BaSrHf2O6 (Pmn21)

BaSrHf2O6 was derived from SrHfO3 (Pnma) by replacing 50% of the Sr by Ba in an ordered pattern.

How was it computed?
The geometry is from r2SCAN (our DFT code, 500 eV cutoff) under symmetry constraints. Single-point runs followed with the hybrid HSE06 (our DFT code).

Computing times, on virtual CPUs of a shared AMD EPYC server
Method | k-points | One run
r2SCAN (our DFT code) | 4×3×4 | 2 min on 1 CPU
MN12-L (VASP) | 4×3×4 | not given
r2SCAN+D3(BJ)-ATM (our DFT code) | 4×3×4 | 74 s on 1 CPU
HSE06 (our DFT code) | 2×2×2 | 88 s on 1 CPU
DD-RSH-CAM (our DFT code) | 2×2×2 | 2.1 min on 1 CPU
One run is the wall time to compute the 20-atom cell from scratch, at fixed geometry with those k-points, plus any analysis of its bands, orbitals and charges, which differs between methods. One run of DD-RSH-CAM (our DFT code) leaves out the run for its permittivity.

Where are the atoms?
The crystal is orthorhombic (Pmn21). Its primitive cell in POSCAR format:
BaSrHf2O6
1.0
5.8552 0 0
0 8.2461 0
0 0 5.8617
O Ba Sr Hf
12 2 2 4
Direct
0.4985 0.25 0.5628
0.5046 0.75 0.4591
0.0015 0.75 0.0628
0.9954 0.25 0.9591
0.2363 0.5289 0.7358
0.7497 0.4741 0.249
0.2637 0.4711 0.2358
0.7503 0.5259 0.749
0.7503 0.9741 0.749
0.2637 0.0289 0.2358
0.7497 0.0259 0.249
0.2363 0.9711 0.7358
0.0017 0.25 0.4997
0.4983 0.75 0.9997
0.9911 0.75 0.5076
0.5089 0.25 0.0076
0.0009 0.9997 0.0006
0.4991 0.0003 0.5006
0.4991 0.4997 0.5006
0.0009 0.5003 0.0006

What does the calculation predict?
Method | Band gap (eV) | Formation energy (eV/atom) | Volume per atom (Å³)
r2SCAN | 4.50 | −3.641 | 14.15
HSE06 | 5.50 | n/a | n/a

In r2SCAN the gap is direct; the valence edge is mainly O p; the conduction edge is mainly Hf d. The hybrid DD-RSH-CAM in our DFT code disagrees on the band gap, giving 6.88 eV.

What is known of its stability?
At 0 K, r2SCAN finds a vibration that is very soft or unstable, though PBEsol in our DFT code finds no imaginary vibration at the zone centre.